Relaxed structures: GaB3N2P2

Biaxial strain was applied to GaB3N2P2 in the (001) plane. Positive strain is tensile. Indices refer to the conventional cell of the ordered crystal (Cm). The atoms and the rest of the lattice relaxed, so that the only stress is the imposed one.

GaB3N2P2 (Cm), -2% biaxial strain in the (001) plane, relaxed in PBE+D3(BJ):
{"group": "Cm", "cell": {"a": 11.797, "b": 2.828, "c": 10.22, "beta": 93.02}, "sites": [["B", "2a", 0.0253, 0.5, 0.8292], ["B", "2a", 0.197, 0.5, 0.1714], ["B", "2a", 0.2008, 0, 0.3961], ["B", "2a", 0.2574, 0.5, 0.6822], ["B", "2a", 0.2816, 0, 0.8903], ["B", "2a", 0.474, 0.5, 0.0222], ["Ga", "2a", 0.0516, 0, 0.4855], ["Ga", "2a", 0.396, 0, 0.2796], ["N", "2a", 0.0142, 0, 0.8853], ["N", "2a", 0.2261, 0, 0.2473], ["N", "2a", 0.284, 0, 0.7521], ["N", "2a", 0.4033, 0.5, 0.4098], ["P", "2a", 0.0309, 0.5, 0.1267], ["P", "2a", 0.0861, 0.5, 0.6622], ["P", "2a", 0.2756, 0.5, 0.4862], ["P", "2a", 0.2962, 0.5, 0.0074]]}

GaB3N2P2 (Cm), -1% biaxial strain in the (001) plane, relaxed in PBE+D3(BJ):
{"group": "Cm", "cell": {"a": 11.918, "b": 2.857, "c": 10.167, "beta": 93.12}, "sites": [["B", "2a", 0.0253, 0.5, 0.8289], ["B", "2a", 0.1972, 0.5, 0.1709], ["B", "2a", 0.2012, 0, 0.3961], ["B", "2a", 0.2565, 0.5, 0.6823], ["B", "2a", 0.2823, 0, 0.8911], ["B", "2a", 0.4749, 0.5, 0.0229], ["Ga", "2a", 0.0515, 0, 0.4842], ["Ga", "2a", 0.3953, 0, 0.2798], ["N", "2a", 0.0136, 0, 0.8848], ["N", "2a", 0.2264, 0, 0.2469], ["N", "2a", 0.2829, 0, 0.7523], ["N", "2a", 0.4027, 0.5, 0.4102], ["P", "2a", 0.0313, 0.5, 0.1275], ["P", "2a", 0.0866, 0.5, 0.6616], ["P", "2a", 0.2754, 0.5, 0.4861], ["P", "2a", 0.2971, 0.5, 0.0079]]}

GaB3N2P2 (Cm), +1% biaxial strain in the (001) plane, relaxed in PBE+D3(BJ):
{"group": "Cm", "cell": {"a": 12.159, "b": 2.915, "c": 10.063, "beta": 93.3}, "sites": [["B", "2a", 0.025, 0.5, 0.8281], ["B", "2a", 0.1978, 0.5, 0.1698], ["B", "2a", 0.202, 0, 0.3962], ["B", "2a", 0.2546, 0.5, 0.6824], ["B", "2a", 0.2834, 0, 0.8927], ["B", "2a", 0.477, 0.5, 0.0242], ["Ga", "2a", 0.0514, 0, 0.4818], ["Ga", "2a", 0.394, 0, 0.2803], ["N", "2a", 0.0125, 0, 0.8838], ["N", "2a", 0.227, 0, 0.2462], ["N", "2a", 0.2806, 0, 0.7527], ["N", "2a", 0.4015, 0.5, 0.4109], ["P", "2a", 0.0321, 0.5, 0.1291], ["P", "2a", 0.0876, 0.5, 0.6604], ["P", "2a", 0.2749, 0.5, 0.4859], ["P", "2a", 0.2986, 0.5, 0.0088]]}

GaB3N2P2 (Cm), +2% biaxial strain in the (001) plane, relaxed in PBE+D3(BJ):
{"group": "Cm", "cell": {"a": 12.279, "b": 2.944, "c": 10.012, "beta": 93.38}, "sites": [["B", "2a", 0.0249, 0.5, 0.8276], ["B", "2a", 0.1982, 0.5, 0.1693], ["B", "2a", 0.2024, 0, 0.3962], ["B", "2a", 0.2536, 0.5, 0.6825], ["B", "2a", 0.2838, 0, 0.8935], ["B", "2a", 0.4783, 0.5, 0.0248], ["Ga", "2a", 0.0513, 0, 0.4807], ["Ga", "2a", 0.3934, 0, 0.2806], ["N", "2a", 0.012, 0, 0.8834], ["N", "2a", 0.2273, 0, 0.2458], ["N", "2a", 0.2794, 0, 0.7529], ["N", "2a", 0.401, 0.5, 0.4112], ["P", "2a", 0.0326, 0.5, 0.13], ["P", "2a", 0.088, 0.5, 0.6598], ["P", "2a", 0.2746, 0.5, 0.4858], ["P", "2a", 0.2993, 0.5, 0.0093]]}

GaB3N2P2 (Cm), +2% biaxial strain in the (001) plane, other dimensions held, relaxed in PBE+D3(BJ):
{"group": "Cm", "cell": {"a": 12.279, "b": 2.944, "c": 10.115, "beta": 93.29}, "sites": [["B", "2a", 0.0255, 0.5, 0.8281], ["B", "2a", 0.198, 0.5, 0.1699], ["B", "2a", 0.2026, 0, 0.3962], ["B", "2a", 0.2531, 0.5, 0.6826], ["B", "2a", 0.2834, 0, 0.8927], ["B", "2a", 0.4784, 0.5, 0.0241], ["Ga", "2a", 0.0515, 0, 0.4816], ["Ga", "2a", 0.3938, 0, 0.281], ["N", "2a", 0.0127, 0, 0.8839], ["N", "2a", 0.2273, 0, 0.2463], ["N", "2a", 0.279, 0, 0.7531], ["N", "2a", 0.4014, 0.5, 0.4109], ["P", "2a", 0.0322, 0.5, 0.129], ["P", "2a", 0.0874, 0.5, 0.6602], ["P", "2a", 0.2748, 0.5, 0.4856], ["P", "2a", 0.299, 0.5, 0.0083]]}
